Crystal record: NaLiAl2Si4O12 (C2)

This crystal was modelled from NaAlSi2O6 (C2/c) by replacing 50% of the Na by Li in an ordered pattern.

VASP relaxed the cell in PBEsol, with PBE PAW potentials (Li_sv, O, Na_pv, Al, Si), a 520 eV cutoff, Gaussian smearing of 0.02 eV. That geometry also served for the hybrid HSE06@PBE (GPAW). A copy was also relaxed with the machine-learned potential SevenNet-0.

Computing times, on virtual CPUs of a shared server
Method | k-points | One run
PBEsol (VASP) | 3×3×4 | not given
r2SCAN (VASP) | 3×3×4 | not given
HSE06@PBE (GPAW) | 2×2×2 | 81 s on 4 CPUs
SevenNet-0 | n/a | under 1 s on 1 CPU
One run is the wall time to compute the 20-atom cell from scratch, at fixed geometry with those k-points, plus any analysis of its bands, orbitals and charges, which differs between methods.

Monoclinic, C2 (No. 5), with a = 9.465 Å, b = 8.524 Å, c = 5.248 Å, β = 109.0°
O 4c (0.145, 0.500, 0.723), 4c (0.143, 0.502, 0.219), 4c (0.363, 0.266, 0.553), 4c (0.362, 0.732, 0.042), 4c (0.392, 0.417, 0.116), 4c (0.109, 0.075, 0.383)
Li 2a (0, 0.729, 0)
Na 2b (0, 0.294, 1/2)
Al 2a (0, 0.091, 0), 2b (0, 0.905, 1/2)
Si 4c (0.207, 0.406, 0.011), 4c (0.293, 0.093, 0.491)

Na has 6 O at 2.30 to 2.39 Å; Li has 6 O at 2.10 to 2.42 Å; Al has 6 O at 1.84 to 2.01 Å.

At 0 K, SevenNet-0 finds no imaginary vibration in a supercell of 40 atoms. Its PBEsol energy of mixing from NaAlSi2O6 and LiAlSi2O6 in the C2/c structure is +6 meV/atom.

Property | Method and value
Band gap (eV) | PBEsol gives 5.44, HSE06@PBE gives 7.43
Formation energy (eV/atom) | PBEsol gives −2.867, SevenNet-0 gives −2.794
Volume per atom (Å³) | PBEsol gives 10.01, SevenNet-0 gives 10.27
Bulk modulus (GPa) | SevenNet-0 gives 120
Harmonic-mean electron mass (m_e) | PBEsol gives 0.441

In PBEsol the gap is direct; the valence edge is mainly O p.